K2Co2F7 (C2)

The starting structure is that of Na2MgAlF7 (Ima2), with Mg replaced by Co, Al replaced by Co, and Na replaced by K.

Method
VASP relaxed the atoms and the lattice in PBE+U, with PBE PAW potentials (F, K_sv, Co), a 520 eV cutoff, Gaussian smearing of 0.05 eV, U = 3.32 eV on Co d and 4×4×4 k-points along the computed cell's own vectors. r2SCAN was run once at that geometry, with no U, from the same starting spins. The spins are collinear and spin–orbit coupling is left out, so no moment has an orbital part. An atom's moment is the part within a sphere round it, so the atoms' moments needn't add up to the cell's. In a test, such moments on V to Ni lay typically 0.2 to 0.4 μB from measured ordered moments. In a test, a search of spin orders like the one below ended with antiparallel spins for three in four known antiferromagnets, and with parallel ones for seven in eight ferromagnets.

Computing times, on virtual CPUs of a shared server
Method | k-points | Work | Runs | Total CPU time
PBE+U (VASP) | 4×4×4 | 1 cell of 22 atoms, relaxed | 16 | 52 h
r2SCAN (VASP) | 4×4×4 | 1 cell of 22 atoms, fixed geometry | 1 | 35 h
A total includes any relaxation, mostly from another method's geometry, and further runs for band edges, spin states, other properties or references, whose cells and meshes can differ.

The relaxed crystal lies within 0.1 Å of the higher symmetry Imma. In a test of crystals so near a higher symmetry, about one in twenty had stopped over 1 meV per atom short of its minimum. The PBE+U formation energy is against the pure elements, each relaxed by the same method but with no U on Co. It includes the fitted corrections of Wang et al. (2021) that the Materials Project uses: −0.462 eV for each F and −1.638 eV for each Co. In a test on known compounds, such values lay typically 0.05 eV per atom from measured enthalpies, and over 0.18 in one case of ten. It doesn't show whether the crystal is stable against other compounds.

Structure
The crystal is monoclinic, C2 (No. 5), with a = 13.360 Å, b = 7.631 Å, c = 7.985 Å, β = 126.5°. These and the sites are of the conventional cell, and the computed one has 22 atoms.

Element | Site | Position | Spin moment in PBE+U (μB) | Spin moment in r2SCAN (μB)
F | 4c | 0.1145, 0.0988, 0.5391 | −0.06 | −0.04
F | 4c | 0.1148, 0.5998, 0.1878 | 0.11 | 0.11
F | 4c | 0.3855, 0.2239, 0.4609 | −0.06 | −0.04
F | 4c | 0.1148, 0.2228, 0.1877 | 0.11 | 0.11
F | 4c | 0.2491, 0.4113, 0.6034 | 0.05 | 0.08
F | 4c | 0.0853, 0.4113, 0.8813 | 0.14 | 0.13
F | 4c | 0.4135, 0.4113, 0.2106 | −0.13 | −0.13
K | 4c | 1/4, 0.6616, 0.0019 | 0.00 | 0.00
K | 2a | 0, 0.9116, 0 | 0.00 | 0.00
K | 2b | 0, 0.4116, 1/2 | 0.00 | 0.00
Co | 4c | 1/4, 0.1613, 0.4999 | 2.80 | 2.89
Co | 2a | 0, 0.4112, 0 | 3.28 | 3.18
Co | 2b | 0, 0.9112, 1/2 | −3.25 | −3.16

Results
Net spin moment of the 22-atom cell: PBE+U gives 6.00 μB, r2SCAN gives 6.33 μB
Formation energy: PBE+U gives −2.620 eV/atom
Volume: PBE+U gives 14.86 Å³ per atom

In PBE+U the state given has antiparallel spins that don't cancel, and a gap at the computed k-points. Its spins started with sizes of 4 μB on Co. The crystal was first relaxed from a start with parallel spins, and two other patterns of signs were then tried at that geometry. The lower lay 24 meV per atom of Co below the first state, so it was relaxed in its turn and is the one given. The first had parallel spins, with a net moment of 14.00 μB for this cell. An order that wasn't tried may lie lower. The same was done from low starting moments on Co, which ended 38 meV per atom higher, with up to 2.8 μB on Co. The relaxation kept the symmetry of the atoms and their starting spins. Any distortions of under 0.02 Å were then averaged out. The crystal started in the space group Ima2 and ended in C2. That change may belong to this one state at 0 K, and need not be seen in a sample.